CdSc2SiO6 (R3)

CdSc2SiO6 was modelled from CdIn2SiO6 (R-3; itself made from LaAlO3 by substitution) by rearranging the Cd and In atoms into a pattern of space group R3, then replacing In by Sc.

VASP relaxed the cell in r2SCAN, with PBE PAW potentials (O, Si, Sc_sv, Cd), a 520 eV cutoff, Gaussian smearing of 0.02 eV. That geometry also served for the hybrid HSE06 (VASP). A copy was also relaxed with PBEsol (VASP).

Computing times, on virtual CPUs of a shared Intel Xeon server
Method | k-points | One run
r2SCAN (VASP) | 5×5×5 | not given
r2SCAN (GPAW) | 5×5×5 | 63 min on 8 CPUs
PBEsol (VASP) | 5×5×5 | not given
TPSS (VASP) | 5×5×5 | not given
HSE06 (VASP) | 3×3×3 | not given
One run is the wall time to compute the 20-atom cell from scratch, at fixed geometry with those k-points, plus any analysis of its bands, orbitals and charges, which differs between methods.

Property | r2SCAN | HSE06 | PBEsol
Band gap (eV) | 4.14 | 5.24 | 3.54
Formation energy (eV/atom) | −2.970 | n/a | −2.803
Volume per atom (Å³) | 10.78 | n/a | 10.71
Harmonic-mean electron mass (m_e) | 0.627 | n/a | 0.584

In r2SCAN the gap is indirect; the valence edge is mainly O p.

At 0 K, the machine-learned potential MACE-MPA-0 finds no imaginary vibration at the zone centre.

data_CdSc2SiO6
_symmetry_space_group_name_H-M 'R3'
_symmetry_Int_Tables_number 146
_cell_length_a 5.342
_cell_length_b 5.342
_cell_length_c 26.179
_cell_angle_alpha 90
_cell_angle_beta 90
_cell_angle_gamma 120
loop_
_atom_site_label
_atom_site_fract_x
_atom_site_fract_y
_atom_site_fract_z
O1 0.6612 0.0663 0.0414
O2 0.2388 0.2918 0.2063
O3 0.3934 0.0391 0.1219
O4 0.2779 0.0144 0.2888
Si1 0 0 0.7528
Si2 0 0 0.2479
Cd1 0 0 0.0059
Sc1 0 0 0.4975
Cd2 0 0 0.8802
Sc2 0 0 0.356
Sc3 0 0 0.6427
Sc4 0 0 0.1414

Sc has 6 O at 2.03 to 2.28 Å; Si has 6 O at 1.79 to 1.83 Å.